Tetragonal Ti5S4 from first principles

This crystal was built from Ti5Se4 (I4/m) by replacing Se by S.

How was it computed?
The geometry is from r2SCAN (VASP, 450 eV cutoff) under symmetry constraints. Values from PBEsol (VASP) and the machine-learned potential PET-OMAD-S follow a separate relaxation.

Computing times, on virtual CPUs of a shared Intel Xeon server
Method | k-points | One run
r2SCAN (VASP) | 9×9×9 | not given
r2SCAN (GPAW) | 9×9×9 | 10 min on 8 CPUs
PBEsol (VASP) | 9×9×9 | not given
LAK (VASP) | 9×9×9 | not given
TM (VASP) | 9×9×9 | not given
PET-OMAD-S | n/a | under 1 s on 1 CPU
PBEsol+DMFT (w2dynamics) | 12×12×12 | not given
One run is the wall time to compute the 9-atom cell from scratch, at fixed geometry with those k-points, plus any analysis of its bands, orbitals and charges, which differs between methods. DMFT's k-points and times are for primitive cells, which can have fewer atoms, and one run covers its bands and all the iterations of its loop.

The formation energy's elemental references include the S8 molecule. The density of states is a broadened average over interpolated bands, and can be 20% or more from the value at the Fermi level itself. The k-mesh alone can make changes of about 3% in the density of states, so its trend here is hardly resolved.

What does the calculation predict?
Property | Method and value
Formation energy (eV/atom) | r2SCAN gives −1.426, PBEsol gives −1.403, PET-OMAD-S gives −1.426
Volume per atom (Å³) | r2SCAN gives 16.47, PBEsol gives 15.88, PET-OMAD-S gives 15.93
Bulk modulus (GPa) | PET-OMAD-S gives 100
Density of states within 0.4 eV of E_F (states/eV per atom) | r2SCAN gives 0.72, PBEsol gives 0.73

It has no band gap in r2SCAN, and the states at the Fermi level are mainly Ti d. The tight-binding model GFN1-xTB has no result, as it failed a test of convergence. Dynamical mean-field theory (PBEsol+DMFT in w2dynamics; U = 3.7 eV and J = 0.57 eV on Ti d; a static U of 3 eV on S p) describes the paramagnet at 600 K. Such results depend on U and J, and some true Mott insulators stay metals. The paramagnet is a Fermi liquid. It has a mass enhancement of 1.2 and no large unscreened d moment.

What is known of its stability?
At 0 K, PET-OMAD-S finds no imaginary vibration in a supercell of 18 atoms.

Where are the atoms?
Tetragonal, I4/m (No. 87), with a = 9.388 Å, c = 3.364 Å
Ti 2a (0, 0, 0), 8h (0.301, 0.373, 0)
S 8h (0.062, 0.263, 0)